Relaxed structures: CdTe

Films of CdTe were cut with (001) or (100) faces. Each has the bulk's composition, and bare surfaces. The in-plane lattice was held at the bulk's, and all atoms relaxed.

The (001) surface of CdTe (Pmmn), 13.8 Å film, relaxed in r2SCAN:
24
Lattice="4.6302 0 0 0 14.3321 0 0 0 25.6359" pbc="T T F"
Te 2.315 0 7.927
Te 2.315 4.512 7.916
Te 2.315 9.821 7.916
Cd 2.315 7.166 8.51
Cd 0 4.547 9.571
Cd 0 9.785 9.571
Cd 2.315 1.707 10.012
Cd 2.315 12.625 10.012
Te 0 7.166 10.971
Te 0 2.487 11.566
Te 0 11.845 11.566
Cd 2.315 7.166 12.708
Cd 0 0 12.928
Te 2.315 4.679 14.07
Te 2.315 9.653 14.07
Te 2.315 0 14.665
Cd 0 5.459 15.624
Cd 0 8.873 15.624
Cd 2.315 2.619 16.065
Cd 2.315 11.713 16.065
Cd 0 0 17.126
Te 0 2.655 17.72
Te 0 7.166 17.709
Te 0 11.678 17.72

The (001) surface of CdTe (Pmmn), 13.8 Å film, relaxed in PBEsol:
24
Lattice="4.5952 0 0 0 14.1071 0 0 0 25.6359" pbc="T T F"
Te 2.298 4.417 7.975
Te 2.298 9.69 7.975
Te 2.298 0 8.138
Cd 2.298 7.054 8.685
Cd 0 4.442 9.598
Cd 0 9.665 9.598
Cd 2.298 1.751 10.173
Cd 2.298 12.356 10.173
Te 0 7.054 10.976
Te 0 2.537 11.713
Te 0 11.57 11.713
Cd 2.298 7.054 12.733
Cd 0 0 12.903
Te 2.298 4.517 13.923
Te 2.298 9.591 13.923
Te 2.298 0 14.66
Cd 0 5.303 15.463
Cd 0 8.804 15.463
Cd 2.298 2.611 16.038
Cd 2.298 11.496 16.038
Cd 0 0 16.951
Te 0 7.054 17.498
Te 0 2.637 17.661
Te 0 11.471 17.661

The (100) surface of CdTe (Pmmn), 11.5 Å film, relaxed in r2SCAN:
30
Lattice="14.3321 0 0 0 6.9088 0 0 0 22.1914" pbc="T T F"
Te 0 0.914 6.249
Te 4.913 2.563 6.275
Te 9.419 2.563 6.275
Cd 7.166 1.096 6.991
Cd 2.207 2.372 7.051
Cd 12.125 2.372 7.051
Cd 5.084 3.964 8.719
Cd 9.248 3.964 8.719
Cd 0 6.411 8.683
Te 2.218 4.617 8.771
Te 12.114 4.617 8.771
Te 7.166 5.88 8.781
Cd 7.166 0.583 11.096
Te 0 1.052 11.096
Te 4.947 2.379 11.096
Te 9.385 2.379 11.096
Cd 2.045 3.014 11.096
Cd 12.287 3.014 11.096
Te 2.218 4.617 13.421
Te 12.114 4.617 13.421
Te 7.166 5.88 13.411
Cd 5.084 3.964 13.472
Cd 9.248 3.964 13.472
Cd 0 6.411 13.508
Cd 2.207 2.372 15.141
Cd 12.125 2.372 15.141
Cd 7.166 1.096 15.2
Te 0 0.914 15.943
Te 4.913 2.563 15.917
Te 9.419 2.563 15.917

The (100) surface of CdTe (Pmmn), 11.5 Å film, relaxed in PBEsol:
30
Lattice="14.1071 0 0 0 6.921 0 0 0 22.1914" pbc="T T F"
Te 0 0.861 6.297
Te 4.845 2.618 6.319
Te 9.262 2.618 6.319
Cd 7.054 1.135 7.056
Cd 2.168 2.345 7.082
Cd 11.94 2.345 7.082
Cd 5.002 4.023 8.737
Cd 9.106 4.023 8.737
Cd 0 6.389 8.714
Te 2.156 4.561 8.8
Te 11.951 4.561 8.8
Te 7.054 5.932 8.807
Cd 7.054 0.62 11.096
Te 0 1.002 11.096
Te 4.898 2.453 11.096
Te 9.209 2.453 11.096
Cd 2.017 2.95 11.096
Cd 12.09 2.95 11.096
Te 2.156 4.561 13.392
Te 11.951 4.561 13.392
Te 7.054 5.932 13.385
Cd 5.002 4.023 13.454
Cd 9.106 4.023 13.454
Cd 0 6.389 13.477
Cd 7.054 1.135 15.136
Cd 2.168 2.345 15.109
Cd 11.94 2.345 15.109
Te 0 0.861 15.895
Te 4.845 2.618 15.872
Te 9.262 2.618 15.872
